Relaxed structures: SnO2

One point defect at a time was put into SnO2: O vacancy; Sn vacancy; H interstitial. The perfect cell has 24 atoms. Its lattice was held, and the atoms relaxed.

A neutral O vacancy in SnO2 (P42/mnm), 24-atom cell, relaxed in PBEsol (VASP):
{"group": "Imm2", "cell": {"a": 6.75, "b": 12.866, "c": 6.75}, "sites": [["O", "2a", 0, 0, 0.3007], ["O", "2b", 0, 0.5, 0.3056], ["O", "2b", 0, 0.5, 0.6921], ["O", "4d", 0, 0.2458, 0.3096], ["O", "4d", 0, 0.2521, 0.6962], ["O", "8e", 0.1931, 0.3757, 0.0062], ["O", "8e", 0.1939, 0.125, 0.9898], ["Sn", "2a", 0, 0, 0.9951], ["Sn", "2b", 0, 0.5, 0.998], ["Sn", "4d", 0, 0.1215, 0.5094], ["Sn", "4d", 0, 0.2501, 0.0032], ["Sn", "4d", 0, 0.3743, 0.4972]]}

A neutral Sn vacancy in SnO2 (P42/mnm), 24-atom cell, spin-polarized, relaxed in PBEsol (VASP):
{"group": "Immm", "cell": {"a": 6.75, "b": 6.75, "c": 12.866}, "sites": [["O", "4e", 0.1845, 0, 0], ["O", "4f", 0.1953, 0, 0.5], ["O", "8l", 0, 0.2992, 0.3682], ["O", "8l", 0, 0.3068, 0.1253], ["O", "8m", 0.1944, 0, 0.2503], ["Sn", "2d", 0, 0.5, 0], ["Sn", "4i", 0, 0, 0.1272], ["Sn", "4i", 0, 0, 0.3771], ["Sn", "4j", 0, 0.5, 0.2519]]}

A neutral H interstitial in SnO2 (P42/mnm), 24-atom cell, relaxed in PBEsol (VASP):
25
Lattice="-4.7731 4.7731 0 4.7731 4.7731 0 0 -4.7731 -6.4331" pbc="T T T"
Sn -4.69 -0.036 -6.431
O 1.115 -0.862 -4.912
O -0.917 0.838 -4.912
O 3.856 0.838 -4.866
Sn -2.29 2.37 -4.89
Sn 2.483 2.37 -4.889
O 1.115 3.911 -4.866
Sn 0.083 -0.036 -3.347
O 1.423 1.526 -3.272
O -3.305 1.576 -3.267
O -1.259 3.227 -3.263
O 3.471 3.214 -3.271
Sn 0.125 4.773 -3.273
O -1.174 0.72 -1.673
Sn 2.475 2.291 -1.673
Sn -2.36 2.537 -1.673
O -3.751 4.006 -1.673
O 1.273 4.016 -1.673
H 2.77 4.884 -1.673
O -0.899 5.573 -1.673
O 1.423 1.526 -0.073
O -1.259 3.227 -0.083
Sn 0.125 4.773 -0.072
O 1.468 6.349 -0.079
O -1.302 7.987 -0.074
